Relaxed structures: Cd2InN

In Cd2InN, every N atom was replaced by C, O or P. Each began in the structure of Cd2InN, and the atoms and the lattice relaxed within its symmetry.

Cd2InN (Cmcm), unstable to distortion according to a learned potential, relaxed in PBE (VASP):
{"group": "Cmcm", "cell": {"a": 3.547, "b": 21.547, "c": 4.355}, "sites": [["Cd", "4c", 0, 0.2196, 0.25], ["Cd", "4c", 0, 0.3765, 0.25], ["In", "4c", 0, 0.0501, 0.25], ["N", "4c", 0, 0.1946, 0.75]]}
